Crystal record: TiTaRu2Si4 (P4mm)

TiTaRu2Si4 was derived from TiTaCo2Al4 (P4mm; itself made from TiTaAl6 by substitution) by replacing Co by Ru, then replacing Al by Si.

How was it computed?
VASP relaxed the cell in r2SCAN, with PBE PAW potentials (Si, Ti_sv, Ru_pv, Ta_pv), a 450 eV cutoff, Gaussian smearing of 0.1 eV. That geometry also served for the hybrid HSE06 (VASP). A copy was also relaxed with PBEsol (Quantum ESPRESSO) and the machine-learned potential PET-OMat-S.

Computing times, on virtual CPUs of a shared Intel Xeon server
Method | k-points | One run
r2SCAN (VASP) | 9×9×5 | not given
r2SCAN (GPAW) | 9×9×5 | 2.7 min on 4 CPUs
PBEsol (Quantum ESPRESSO) | 9×9×5 | not given
LAK (VASP) | 9×9×5 | not given
r2SCAN-L (VASP) | 9×9×5 | not given
HSE06 (VASP) | 8×8×4 | not given
PET-OMat-S | n/a | under 1 s on 1 CPU
One run is the wall time to compute the 8-atom cell from scratch, at fixed geometry with those k-points, plus any analysis of its bands, orbitals and charges, which differs between methods. HSE06 (VASP) takes its exact exchange from every second k-point along each axis.

HSE06 tends to make a metal's bands too wide and its moments too large, so a GGA is often nearer to measurement. The density of states is a broadened average over interpolated bands, and can be 20% or more from the value at the Fermi level itself. The k-mesh alone can make changes of about 3% in the density of states, so its trend here is hardly resolved.

Where are the atoms?
The crystal is tetragonal, P4mm (No. 99), with a = 3.780 Å, c = 8.251 Å. Its sites are Si 1b (1/2, 1/2, 0.073), 1a (0, 0, 0.434), 2c (0, 1/2, 0.746); Ti 1b (1/2, 1/2, 0.506); Ru 2c (0, 1/2, 0.253); Ta 1a (0, 0, 0.988).

What is known of its stability?
At 0 K, PET-OMat-S finds no imaginary vibration in a supercell of 32 atoms.

What does the calculation predict?
Method | Formation energy (eV/atom) | Volume per atom (Å³) | Bulk modulus (GPa) | Density of states at E_F (states/eV per atom)
r2SCAN | −0.392 | 14.74 | n/a | 0.60
HSE06 | n/a | n/a | n/a | 0.40
PBEsol | −0.471 | 14.39 | n/a | 0.65
PET-OMat-S | −0.405 | 14.93 | 135 | n/a

It has no band gap in r2SCAN. It has none in HSE06 either.